Tetragonal NaEuHf2F11 from first principles

The starting structure is that of LiBaZr2F11 (I4/m), with Ba replaced by Eu, Zr replaced by Hf, and Li replaced by Na.

VASP relaxed the atoms and the lattice in PBE+U, with PBE PAW potentials (F, Na_pv, Eu, Hf_pv), a 520 eV cutoff, Gaussian smearing of 0.05 eV, U = 6 eV on Eu f and 4×4×4 k-points along the computed cell's own vectors. The spins are collinear and spin–orbit coupling is left out, so no moment has an orbital part. An atom's moment is the part within a sphere round it, so the atoms' moments needn't add up to the cell's. In a test, a search of spin orders like the one below ended with antiparallel spins for three in four known antiferromagnets, and with parallel ones for seven in eight ferromagnets.

Computing times, on virtual CPUs of a shared Intel Xeon server
Method | k-points | Work | Runs | Total CPU time
PBE+U (VASP) | 4×4×4 | 1 cell of 30 atoms, relaxed | 3 | 6.2 h
A total includes any relaxation, mostly from another method's geometry, and further runs for band edges, spin states, other properties or references, whose cells and meshes can differ.

A machine-learned potential finds that the relaxed structure, once disturbed, distorts and gains about 10 meV per atom or more. The PBE+U formation energy is against the pure elements, each relaxed by the same method. It includes the fitted corrections of Wang et al. (2021) that the Materials Project uses: −0.462 eV for each F. In a test on known compounds, such values lay typically 0.05 eV per atom from measured enthalpies, and over 0.18 in one case of ten. It doesn't show whether the crystal is stable against other compounds.

The crystal is tetragonal (I4/m). Its 30-atom cell in fractional coordinates:
a, b, c = 8.212, 8.212, 8.212 Å; α, β, γ = 120.35°, 120.35°, 89.39°
F 0.8117 0.5351 0.1443
F 0.8075 0.8929 0.7004
F 0.0377 0.8561 0.5825
F 0.1439 0.7263 0.1815
F 0.5351 0.3908 0.7234
F 0.6674 0.8117 0.2766
F 0.4552 0.0377 0.1815
F 0.6092 0.3326 0.1443
F 0.5448 0.9623 0.8185
F 0.1071 0.8075 0.9147
F 0.5 0 0.5
F 0.8929 0.1925 0.0853
F 0.9623 0.1439 0.4175
F 0.4649 0.6092 0.2766
F 0.3908 0.6674 0.8557
F 0.1883 0.4649 0.8557
F 0.3326 0.1883 0.7234
F 0.8561 0.2737 0.8185
F 0 0.5 0.5
F 0.7263 0.5448 0.5825
F 0.1925 0.1071 0.2996
F 0.2737 0.4552 0.4175
Na 0.75 0.25 0.5
Na 0.25 0.75 0.5
Eu 0.1714 0.1714 0
Eu 0.8286 0.8286 0
Hf 0.6459 0.2189 0.8648
Hf 0.7811 0.6459 0.4269
Hf 0.3541 0.7811 0.1352
Hf 0.2189 0.3541 0.5731

Spin moments in μB, in the same order of atoms:
PBE+U: 0.00 0.00 0.00 0.00 0.00 0.00 0.00 0.00 0.00 0.00 0.00 0.00 0.00 0.00 0.00 0.00 0.00 0.00 0.00 0.00 0.00 0.00 0.00 0.00 6.74 6.74 0.00 0.00 0.00 0.00

Net spin moment of the 30-atom cell: PBE+U gives 14.00 μB
Formation energy: PBE+U gives −4.019 eV/atom
Volume: PBE+U gives 12.98 Å³ per atom

In PBE+U the state given has parallel spins, and a gap at the computed k-points. Its spins started with sizes of 7 μB on Eu. The crystal was first relaxed from a start with parallel spins, and one other pattern of signs was then tried at that geometry. The first state is the one given. The other had antiparallel spins that cancel, and lay within 1 meV per atom of Eu of it, above or below. So small a difference leaves the true order open. The relaxation kept the symmetry of the atoms and their starting spins. Any distortions of under 0.02 Å were then averaged out.